Computed properties of SrCaFeH6 (F-43m)

SrCaFeH6 was modelled from Sr2RuH6 (Fm-3m) by replacing 50% of the Sr by Ca in an ordered pattern, then replacing Ru by Fe.

How was it computed?
The geometry is from HSE06 (VASP, 520 eV cutoff) under symmetry constraints. Single-point runs followed with RPA@r2SCAN (VASP). Values from r2SCAN (VASP) follow a separate relaxation.

Computing times, on virtual CPUs of a shared Intel Xeon server
Method | k-points | One run
HSE06 (VASP) | 4×4×4 | not given
r2SCAN (VASP) | 7×7×7 | not given
MGGAC (VASP) | 7×7×7 | not given
SCAN (GPAW) | 7×7×7 | 1.7 min on 2 CPUs
revPBE0 (VASP) | 4×4×4 | not given
RPA@r2SCAN (VASP) | n/a | not given
HSE06+BSE (VASP) | 7×7×7 | not given
PBEsol+DMFT (w2dynamics) | 14×14×14 | not given
One run is the wall time to compute the 9-atom cell from scratch, at fixed geometry with those k-points, plus any analysis of its bands, orbitals and charges, which differs between methods. Semilocal runs correct the energies, forces and stresses of HSE06 (VASP) for a coarse k-mesh, and a single run's time leaves them out. The time of a method with +BSE in its name includes its semilocal bands and screening, but not the run whose gap it borrows. The RPA's time for a cell covers about twenty starts of its program, on the primitive cell and several k-meshes, which count as one run. DMFT's k-points and times are for primitive cells, which can have fewer atoms, and one run covers its bands and all the iterations of its loop.

The properties listed below are for a state with no moment on Fe. The RPA's numerical error is about 5 meV per atom in a crystal with a clear gap and 15 in one without, or at times three times that, so it doesn't resolve smaller differences. Its formation energies count from magnetic elements whose own energies can be 0.1 to 0.2 eV per atom off.

Where are the atoms?
The crystal is cubic (F-43m). Its primitive cell in extended XYZ format, in Å:
9
Lattice="0 3.6004 3.6004 3.6004 0 3.6004 3.6004 3.6004 0" pbc="T T T"
H 1.62 3.6 3.6
H 5.581 3.6 3.6
H 3.6 1.62 3.6
H 3.6 5.581 3.6
H 3.6 3.6 1.62
H 3.6 3.6 5.581
Ca 1.8 1.8 1.8
Sr 5.401 5.401 5.401
Fe 0 0 0

Fe has 6 H at 1.62 Å.

What does the calculation predict?
Band gap (eV): HSE06 gives 3.88, r2SCAN gives 1.93
Formation energy (eV/atom): HSE06 gives −0.529, r2SCAN gives −0.578, RPA@r2SCAN gives −0.530
Volume per atom (Å³): HSE06 gives 10.37, r2SCAN gives 10.42
Harmonic-mean electron mass (m_e): HSE06 gives 1.249, r2SCAN gives 1.127

In HSE06 the gap is nearly direct; the valence edge is mainly Fe d; the conduction edge is mainly Fe d. Dynamical mean-field theory (PBEsol+DMFT in w2dynamics; U = 6.6 eV and J = 0.82 eV on Fe d) describes the paramagnet at 600 K. Such results depend on U and J, and a gap is typically 0.6 eV off. The paramagnet is an insulator, whose states are 92% Fe d just below the gap and 51% just above. It has a gap of about 1.4 eV and no large unscreened d moment. Excitons were added by the Bethe-Salpeter equation (HSE06+BSE, in VASP), on r2SCAN bands moved rigidly to the gap of HSE06. In tests, such excitons' binding energies lay 10 to 90% above those of published calculations. The ions are held still. In a polar crystal their screening weakens the real binding, at times severalfold if it is well under 1 eV. In HSE06+BSE, the lowest direct exciton's binding energy is 1.62 eV. The binding energy counts from the smallest direct gap, and that exciton is dark or weak.

What is known of its stability?
At 0 K, PBEsol in the program VASP finds no imaginary vibration at the zone centre.